Crystal record: Na4Li2MnO4 (P42/nmc)

The starting structure is that of Li6ZnO4 (P42/nmc), with Zn replaced by Mn, and the Li on one of its sites replaced by Na.

Method
VASP relaxed the atoms and the lattice in PBE+U, with PBE PAW potentials (Li_sv, O, Na_pv, Mn_pv), a 520 eV cutoff, Gaussian smearing of 0.05 eV, U = 3.9 eV on Mn d and 3×3×4 k-points along the computed cell's own vectors. r2SCAN was run once at that geometry, with no U, from the same starting spins. The spins are collinear and spin–orbit coupling is left out, so no moment has an orbital part. An atom's moment is the part within a sphere round it, so the atoms' moments needn't add up to the cell's. In a test, such moments on V to Ni lay typically 0.2 to 0.4 μB from measured ordered moments. In a test, a search of spin orders like the one below ended with antiparallel spins for three in four known antiferromagnets, and with parallel ones for seven in eight ferromagnets.

Computing times, on virtual CPUs of a shared server
Method | k-points | Work | Runs | Total CPU time
PBE+U (VASP) | 3×3×4 | 1 cell of 22 atoms, relaxed | 3 | 18 min
r2SCAN (VASP) | 3×3×4 | 1 cell of 22 atoms, fixed geometry | 1 | 12 min
A total includes any relaxation, mostly from another method's geometry, and further runs for band edges, spin states, other properties or references, whose cells and meshes can differ.

The PBE+U formation energy is against the pure elements, each relaxed by the same method but with no U on Mn. It includes the fitted corrections of Wang et al. (2021) that the Materials Project uses: −0.687 eV for each O and −1.668 eV for each Mn. In a test on known compounds, such values lay typically 0.05 eV per atom from measured enthalpies, and over 0.18 in one case of ten. It doesn't show whether the crystal is stable against other compounds.

Structure
The crystal is tetragonal (P42/nmc). Its 22-atom cell in fractional coordinates:
a, b, c = 7.261, 7.261, 5.296 Å; α, β, γ = 90°, 90°, 90°
Li 0 0.5 0.3701
Li 0.5 0 0.1299
Li 0.5 0 0.6299
Li 0 0.5 0.8701
O 0.7323 0 0.3229
O 0.5 0.2323 0.8229
O 0.2323 0.5 0.1771
O 0 0.2677 0.6771
O 0 0.7323 0.6771
O 0.5 0.7677 0.8229
O 0.2677 0 0.3229
O 0.7677 0.5 0.1771
Na 0.2901 0.7099 0.5
Na 0.2099 0.2099 0
Na 0.7901 0.7901 0
Na 0.7099 0.2901 0.5
Na 0.2099 0.7901 0
Na 0.2901 0.2901 0.5
Na 0.7099 0.7099 0.5
Na 0.7901 0.2099 0
Mn 0.5 0.5 0
Mn 0 0 0.5

Spin moments in μB, in the same order of atoms:
PBE+U: 0.00 0.00 0.00 0.00 0.03 0.03 0.03 0.03 0.03 0.03 0.03 0.03 0.00 0.00 0.00 0.00 0.00 0.00 0.00 0.00 4.54 4.54
r2SCAN: 0.00 0.00 0.00 0.00 0.06 0.06 0.06 0.06 0.06 0.06 0.06 0.06 0.00 0.00 0.00 0.00 0.00 0.00 0.00 0.00 4.42 4.42

Results
Property | Method and value
Net spin moment of the 22-atom cell | PBE+U gives 10.00 μB, r2SCAN gives 9.99 μB
Formation energy | PBE+U gives −1.713 eV/atom
Volume | PBE+U gives 12.69 Å³ per atom

In PBE+U the state given has parallel spins, and a gap at the computed k-points. Its spins started with sizes of 5 μB on Mn. The crystal was first relaxed from a start with parallel spins, and one other pattern of signs was then tried at that geometry. The first state is the one given. The other had antiparallel spins that cancel, and lay within 1 meV per atom of Mn of it, above or below. So small a difference leaves the true order open. The relaxation kept the symmetry of the atoms and their starting spins. Any distortions of under 0.02 Å were then averaged out.